Monoclinic CdZnBr4 from first principles

The starting structure is that of CdCl2 (R-3m), with Cl replaced by Br and half of the Cd replaced by Zn in one ordered arrangement.

PBE+D3(BJ): plane-wave DFT (Quantum ESPRESSO), gave the structure
HSE06@PBE: hybrid DFT (GPAW), at the PBE+D3(BJ) geometry
SevenNet-0+D3(BJ): machine-learned potential, relaxed for itself

Computing times, on virtual CPUs of a shared server
Method | k-points | One run
PBE+D3(BJ) (Quantum ESPRESSO) | 7×7×4 | 2 min on 4 CPUs
HSE06@PBE (GPAW) | 4×4×2 | not given
SevenNet-0+D3(BJ) | n/a | under 1 s on 1 CPU
One run is the wall time to compute the 6-atom cell from scratch, at fixed geometry with those k-points, plus any analysis of its bands, orbitals and charges, which differs between methods.

The formation energy's elemental references include the Br2 molecule.

Property | Method and value
Band gap (eV) | PBE+D3(BJ) gives 2.84, HSE06@PBE gives 3.93
Formation energy (eV/atom) | PBE+D3(BJ) gives −1.037, SevenNet-0+D3(BJ) gives −1.067
Volume per atom (Å³) | PBE+D3(BJ) gives 27.06, SevenNet-0+D3(BJ) gives 27.30
Bulk modulus (GPa) | SevenNet-0+D3(BJ) gives 19
Harmonic-mean electron mass (m_e) | PBE+D3(BJ) gives 0.263

In PBE+D3(BJ) the gap is indirect; the valence edge is mainly Br p.

At 0 K, SevenNet-0+D3(BJ) finds no imaginary vibration in a supercell of 48 atoms.

data_CdZnBr4
_symmetry_space_group_name_H-M 'C2/m'
_symmetry_Int_Tables_number 12
_cell_length_a 12.676
_cell_length_b 3.86
_cell_length_c 6.747
_cell_angle_alpha 90
_cell_angle_beta 100.49
_cell_angle_gamma 90
loop_
_atom_site_label
_atom_site_fract_x
_atom_site_fract_y
_atom_site_fract_z
Zn1 0 0 0
Br1 0.1251 0 0.3582
Br2 0.3796 0 0.1126
Cd1 0 0.5 0.5

Zn has 6 Br at 2.64 to 2.66 Å; Cd has 6 Br at 2.78 Å.